Relaxed structures: FePdNi

In FePdNi, every Pd atom was replaced by Mn, Co or Pt. Each began in the structure of FePdNi, and the atoms and the lattice relaxed within its symmetry.

FeCoNi (I4mm), spin-polarized, relaxed in mBEEF (VASP):
{"group": "I4mm", "cell": {"a": 2.477, "c": 10.79}, "sites": [["Co", "2a", 0, 0, 0.3209], ["Fe", "2a", 0, 0, 0.9934], ["Ni", "2a", 0, 0, 0.6601]]}

FePtNi (I4mm), spin-polarized, relaxed in PBEsol (our DFT code):
{"group": "I4mm", "cell": {"a": 2.648, "c": 10.626}, "sites": [["Fe", "2a", 0, 0, 0.9989], ["Ni", "2a", 0, 0, 0.6501], ["Pt", "2a", 0, 0, 0.3254]]}

FePtNi (I4mm), spin-polarized, relaxed in mBEEF (VASP):
{"group": "I4mm", "cell": {"a": 2.646, "c": 10.7}, "sites": [["Fe", "2a", 0, 0, 0.9975], ["Ni", "2a", 0, 0, 0.6528], ["Pt", "2a", 0, 0, 0.3242]]}

FePtNi (I4mm), spin-polarized, relaxed in HSE06 (our DFT code) (doubtful):
{"group": "I4mm", "cell": {"a": 2.814, "c": 9.939}, "sites": [["Fe", "2a", 0, 0, 0.9997], ["Ni", "2a", 0, 0, 0.6475], ["Pt", "2a", 0, 0, 0.3273]]}

FeMnNi (I4mm), held on the lattice of FePdNi, spin-polarized, relaxed in PBEsol (our DFT code):
{"group": "I4mm", "cell": {"a": 2.626, "c": 10.64}, "sites": [["Fe", "2a", 0, 0, 0.998], ["Mn", "2a", 0, 0, 0.3206], ["Ni", "2a", 0, 0, 0.6557]]}

FeMnNi (I4mm), held on the lattice of FePdNi, spin-polarized, relaxed in r2SCAN (our DFT code):
{"group": "I4mm", "cell": {"a": 2.656, "c": 10.72}, "sites": [["Fe", "2a", 0, 0, 0.9997], ["Mn", "2a", 0, 0, 0.3192], ["Ni", "2a", 0, 0, 0.6555]]}

FeMnNi (I4mm), held on the lattice of FePdNi, spin-polarized, relaxed in mBEEF (VASP):
{"group": "I4mm", "cell": {"a": 2.63, "c": 10.817}, "sites": [["Fe", "2a", 0, 0, 0.9994], ["Mn", "2a", 0, 0, 0.3183], ["Ni", "2a", 0, 0, 0.6567]]}
